Relaxed structures: BaMg2Bi2

Superlattices of BaMg2Bi2 and SrMg2Bi2 were built with (0001) interfaces. Each has n planes of Ba and then n of Sr, and n was varied. Each stands free: its atoms and lattice relaxed, so the two kinds of layer share one in-plane lattice. The two pure crystals are given unstrained, in the same structure.

BaSrMg4Bi4 (P-3m1), 2 + 2 superlattice, relaxed in PBE (VASP):
{"group": "P-3m1", "cell": {"a": 4.887, "c": 32.714}, "sites": [["Ba", "2c", 0, 0, 0.372], ["Bi", "2d", "1/3", "2/3", 0.1836], ["Bi", "2d", "1/3", "2/3", 0.4399], ["Bi", "2d", "1/3", "2/3", 0.6959], ["Bi", "2d", "1/3", "2/3", 0.9396], ["Mg", "2d", "1/3", "2/3", 0.0309], ["Mg", "2d", "1/3", "2/3", 0.275], ["Mg", "2d", "1/3", "2/3", 0.5311], ["Mg", "2d", "1/3", "2/3", 0.7869], ["Sr", "2c", 0, 0, 0.122]]}

SrMg2Bi2 (P-3m1), relaxed in PBE (VASP):
{"group": "P-3m1", "cell": {"a": 4.85, "c": 8.025}, "sites": [["Bi", "2d", "1/3", "2/3", 0.2529], ["Mg", "2d", "1/3", "2/3", 0.6253], ["Sr", "1a", 0, 0, 0]]}
